Crystal record: WRuN (C2/m)

WRuN was modelled from WMoN (C2/m; itself made from Mo2N by substitution) by replacing Mo by Ru.

Method
The geometry is from r2SCAN (our DFT code, 500 eV cutoff) under symmetry constraints. Values from PBEsol (our DFT code) follow a separate relaxation.

Computing times, on virtual CPUs of a shared AMD EPYC server
Method | k-points | One run
r2SCAN (our DFT code) | 13×13×8 | 79 s on 1 CPU
PBEsol (our DFT code) | 13×13×8 | 74 s on 1 CPU
v2-sregTM (VASP) | 13×13×8 | not given
r2SCAN+SOC (our DFT code) | 13×13×8 | 1.9 min on 2 CPUs
HSE06 (our DFT code) | 11×11×7 | 44 s on 8 CPUs
One run is the wall time to compute the 6-atom cell from scratch, at fixed geometry with those k-points, plus any analysis of its bands, orbitals and charges, which differs between methods.

The plasma energy is the unscreened one, from the bands' slopes on the Fermi surface, which was sampled on a fine grid of its own, and not on the k-mesh. It is not the plasmon's energy, which is shifted by transitions between bands. Among metals that have been measured, Drude fits to optical data mostly come within 10% of such values for simple and noble metals. They are up to about 40% lower for transition metals and their compounds, and lower still for strongly correlated ones. The mean over directions is a root mean square. Spin-orbit coupling can matter with W: in tests on metals with 5d elements, it lowered the plasma energy by 5% typically and 17% at most. The product ρλ of resistivity and mean free path follows from the Fermi surface alone, which was sampled on a fine grid of its own, and not on the k-mesh. It assumes one mean free path λ for all electrons, and gives neither ρ nor λ by itself. The smaller it is, the less resistivity a thin film's or wire's surfaces add. As a guide to real films it is rough: among metals that have been measured, fits to resistivity against thickness match it for some, and are larger for most, at times tenfold. The mean over directions is a harmonic one. Spin-orbit coupling can matter with W: in tests on W and Pt, it raised ρλ by 10 to 25%.

Structure
The crystal is monoclinic (C2/m). Its primitive cell in fractional coordinates:
a, b, c = 5.205, 5.205, 4.906 Å; α, β, γ = 98.4°, 98.4°, 31.65°
N 0 0 0
N 0.5 0.5 0.5
Ru 0.3556 0.3556 0.1142
Ru 0.6444 0.6444 0.8858
W 0.1386 0.1386 0.3717
W 0.8614 0.8614 0.6283

Properties
Formation energy (eV/atom): r2SCAN gives 0.045, PBEsol gives −0.014
Volume per atom (Å³): r2SCAN gives 11.49, PBEsol gives 11.34
Drude plasma energy (mean over directions), in eV: r2SCAN gives 4.20, PBEsol gives 4.17
Resistivity times mean free path, ρλ (mean over directions), in 10⁻¹⁶ Ω m²: r2SCAN gives 11.0, PBEsol gives 10.9

It has no band gap in r2SCAN, and the states at the Fermi level are mainly Ru d and W d. It has none in HSE06 either. The machine-learned potential SevenNet-0 has no result, as it relaxes the crystal to another structure.

Stability
In r2SCAN it is unstable against its elements.